Relaxed structures: Ba2SrY3Ag3In3

In Ba2SrY3Ag3In3, every In atom was replaced by Al, Ga or Sn. Each began in the structure of Ba2SrY3Ag3In3, and the atoms and the lattice relaxed within its symmetry.

Ba2SrY3Ag3In3 (Imm2), relaxed in r2SCAN:
{"group": "Imm2", "cell": {"a": 5.545, "b": 16.633, "c": 7.721}, "sites": [["Ag", "2a", 0, 0, 0.7164], ["Ag", "4d", 0, 0.3397, 0.7669], ["Ba", "4d", 0, 0.1643, 0.9988], ["In", "2a", 0, 0, 0.2682], ["In", "4d", 0, 0.3371, 0.2409], ["Sr", "2b", 0, 0.5, 0.0021], ["Y", "2b", 0, 0.5, 0.5044], ["Y", "4d", 0, 0.1686, 0.4978]]}

Ba2SrY3Ag3In3 (Imm2), relaxed in HSE06:
{"group": "Imm2", "cell": {"a": 5.585, "b": 16.763, "c": 7.712}, "sites": [["Ag", "2a", 0, 0, 0.72], ["Ag", "4d", 0, 0.3393, 0.7653], ["Ba", "4d", 0, 0.1647, 0.999], ["In", "2a", 0, 0, 0.2667], ["In", "4d", 0, 0.3369, 0.2416], ["Sr", "2b", 0, 0.5, 0.0019], ["Y", "2b", 0, 0.5, 0.5028], ["Y", "4d", 0, 0.1685, 0.4984]]}

Ba2SrY3Ag3In3 (Imm2), relaxed in HSE12:
{"group": "Imm2", "cell": {"a": 5.591, "b": 16.785, "c": 7.694}, "sites": [["Ag", "2b", 0, 0.5, 0.2803], ["Ag", "4d", 0, 0.1606, 0.2345], ["Ba", "4d", 0, 0.3353, 0.0011], ["In", "2b", 0, 0.5, 0.7331], ["In", "4d", 0, 0.163, 0.7585], ["Sr", "2a", 0, 0, 0.998], ["Y", "2a", 0, 0, 0.4975], ["Y", "4d", 0, 0.3314, 0.5015]]}

Ba2SrY3Ag3Al3 (Imm2), relaxed in PBEsol:
{"group": "Imm2", "cell": {"a": 5.355, "b": 16.006, "c": 7.524}, "sites": [["Ag", "2a", 0, 0, 0.7179], ["Ag", "4d", 0, 0.3377, 0.7651], ["Al", "2a", 0, 0, 0.2681], ["Al", "4d", 0, 0.3363, 0.2415], ["Ba", "4d", 0, 0.1632, 0.9991], ["Sr", "2b", 0, 0.5, 0.0014], ["Y", "2b", 0, 0.5, 0.5039], ["Y", "4d", 0, 0.1701, 0.4987]]}

Ba2SrY3Ag3Al3 (Imm2), relaxed in HSE06:
{"group": "Imm2", "cell": {"a": 5.497, "b": 16.467, "c": 7.564}, "sites": [["Ag", "2a", 0, 0, 0.7163], ["Ag", "4d", 0, 0.3383, 0.7665], ["Al", "2a", 0, 0, 0.2692], ["Al", "4d", 0, 0.3364, 0.2409], ["Ba", "4d", 0, 0.1636, 0.9989], ["Sr", "2b", 0, 0.5, 0.0019], ["Y", "2b", 0, 0.5, 0.5019], ["Y", "4d", 0, 0.1694, 0.4991]]}

Ba2SrY3Ag3Al3 (Imm2), relaxed in HSE12:
{"group": "Imm2", "cell": {"a": 5.506, "b": 16.502, "c": 7.543}, "sites": [["Ag", "2a", 0, 0, 0.7162], ["Ag", "4d", 0, 0.3386, 0.7668], ["Al", "2a", 0, 0, 0.2693], ["Al", "4d", 0, 0.3364, 0.2407], ["Ba", "4d", 0, 0.1637, 0.9988], ["Sr", "2b", 0, 0.5, 0.0021], ["Y", "2b", 0, 0.5, 0.5017], ["Y", "4d", 0, 0.1694, 0.4991]]}

Ba2SrY3Ag3Ga3 (Imm2), relaxed in PBEsol:
{"group": "Imm2", "cell": {"a": 5.294, "b": 15.846, "c": 7.487}, "sites": [["Ag", "2a", 0, 0, 0.7266], ["Ag", "4d", 0, 0.3378, 0.7616], ["Ba", "4d", 0, 0.1645, 0.9993], ["Ga", "2a", 0, 0, 0.2653], ["Ga", "4d", 0, 0.3366, 0.2425], ["Sr", "2b", 0, 0.5, 0.0013], ["Y", "2b", 0, 0.5, 0.5017], ["Y", "4d", 0, 0.1688, 0.4992]]}

Ba2SrY3Ag3Ga3 (Imm2), relaxed in HSE06:
{"group": "Imm2", "cell": {"a": 5.434, "b": 16.301, "c": 7.543}, "sites": [["Ag", "2b", 0, 0.5, 0.2758], ["Ag", "4d", 0, 0.1616, 0.2371], ["Ba", "4d", 0, 0.3353, 0.001], ["Ga", "2b", 0, 0.5, 0.7329], ["Ga", "4d", 0, 0.163, 0.7582], ["Sr", "2a", 0, 0, 0.9983], ["Y", "2a", 0, 0, 0.4998], ["Y", "4d", 0, 0.332, 0.5004]]}

Ba2SrY3Ag3Ga3 (Imm2), relaxed in HSE12:
{"group": "Imm2", "cell": {"a": 5.441, "b": 16.327, "c": 7.522}, "sites": [["Ag", "2b", 0, 0.5, 0.2766], ["Ag", "4d", 0, 0.1613, 0.2367], ["Ba", "4d", 0, 0.3353, 0.001], ["Ga", "2b", 0, 0.5, 0.7324], ["Ga", "4d", 0, 0.1628, 0.7584], ["Sr", "2a", 0, 0, 0.9982], ["Y", "2a", 0, 0, 0.5], ["Y", "4d", 0, 0.3318, 0.5003]]}

Ba2SrY3Ag3Sn3 (Imm2), relaxed in PBEsol:
{"group": "Imm2", "cell": {"a": 5.42, "b": 16.311, "c": 7.66}, "sites": [["Ag", "2a", 0, 0, 0.7264], ["Ag", "4d", 0, 0.34, 0.7628], ["Ba", "4d", 0, 0.1653, 0.9996], ["Sn", "2a", 0, 0, 0.2637], ["Sn", "4d", 0, 0.337, 0.2426], ["Sr", "2b", 0, 0.5, 0.0016], ["Y", "2b", 0, 0.5, 0.5021], ["Y", "4d", 0, 0.1682, 0.498]]}

Ba2SrY3Ag3Sn3 (Imm2), relaxed in HSE06:
{"group": "Imm2", "cell": {"a": 5.509, "b": 16.582, "c": 7.802}, "sites": [["Ag", "2a", 0, 0, 0.7309], ["Ag", "4d", 0, 0.3396, 0.7607], ["Ba", "4d", 0, 0.1657, 0.9996], ["Sn", "2a", 0, 0, 0.2624], ["Sn", "4d", 0, 0.3368, 0.2432], ["Sr", "2b", 0, 0.5, 0.0015], ["Y", "2b", 0, 0.5, 0.5009], ["Y", "4d", 0, 0.1673, 0.4986]]}

Ba2SrY3Ag3Sn3 (Imm2), relaxed in HSE12:
{"group": "Imm2", "cell": {"a": 5.51, "b": 16.569, "c": 7.8}, "sites": [["Ag", "2a", 0, 0, 0.7304], ["Ag", "4d", 0, 0.3393, 0.7605], ["Ba", "4d", 0, 0.1656, 0.9997], ["Sn", "2a", 0, 0, 0.263], ["Sn", "4d", 0, 0.3368, 0.2432], ["Sr", "2b", 0, 0.5, 0.0014], ["Y", "2b", 0, 0.5, 0.5008], ["Y", "4d", 0, 0.1676, 0.499]]}

Ba2SrY3Ag3Al3 (Imm2), held on the lattice of Ba2SrY3Ag3In3, relaxed in r2SCAN:
{"group": "Imm2", "cell": {"a": 5.545, "b": 16.633, "c": 7.722}, "sites": [["Ag", "2a", 0, 0, 0.7089], ["Ag", "4d", 0, 0.3402, 0.7705], ["Al", "2a", 0, 0, 0.2713], ["Al", "4d", 0, 0.3369, 0.2395], ["Ba", "4d", 0, 0.1636, 0.9985], ["Sr", "2b", 0, 0.5, 0.0028], ["Y", "2b", 0, 0.5, 0.5039], ["Y", "4d", 0, 0.168, 0.4981]]}

Ba2SrY3Ag3Al3 (Imm2), held on the lattice of Ba2SrY3Ag3In3, relaxed in PBEsol:
{"group": "Imm2", "cell": {"a": 5.438, "b": 16.262, "c": 7.673}, "sites": [["Ag", "2b", 0, 0.5, 0.2831], ["Ag", "4d", 0, 0.161, 0.2345], ["Al", "2b", 0, 0.5, 0.7325], ["Al", "4d", 0, 0.1635, 0.7581], ["Ba", "4d", 0, 0.336, 0.0012], ["Sr", "2a", 0, 0, 0.9979], ["Y", "2a", 0, 0, 0.4954], ["Y", "4d", 0, 0.3314, 0.5017]]}

Ba2SrY3Ag3Al3 (Imm2), held on the lattice of Ba2SrY3Ag3In3, relaxed in HSE06:
{"group": "Imm2", "cell": {"a": 5.585, "b": 16.766, "c": 7.709}, "sites": [["Ag", "2a", 0, 0, 0.7148], ["Ag", "4d", 0, 0.3398, 0.7677], ["Al", "2a", 0, 0, 0.269], ["Al", "4d", 0, 0.3369, 0.2407], ["Ba", "4d", 0, 0.1644, 0.9987], ["Sr", "2b", 0, 0.5, 0.0025], ["Y", "2b", 0, 0.5, 0.5019], ["Y", "4d", 0, 0.1677, 0.4989]]}

Ba2SrY3Ag3Al3 (Imm2), held on the lattice of Ba2SrY3Ag3In3, relaxed in HSE12:
{"group": "Imm2", "cell": {"a": 5.591, "b": 16.788, "c": 7.691}, "sites": [["Ag", "2b", 0, 0.5, 0.2857], ["Ag", "4d", 0, 0.1601, 0.232], ["Al", "2b", 0, 0.5, 0.7306], ["Al", "4d", 0, 0.1631, 0.7595], ["Ba", "4d", 0, 0.3356, 0.0014], ["Sr", "2a", 0, 0, 0.9974], ["Y", "2a", 0, 0, 0.4985], ["Y", "4d", 0, 0.3321, 0.501]]}
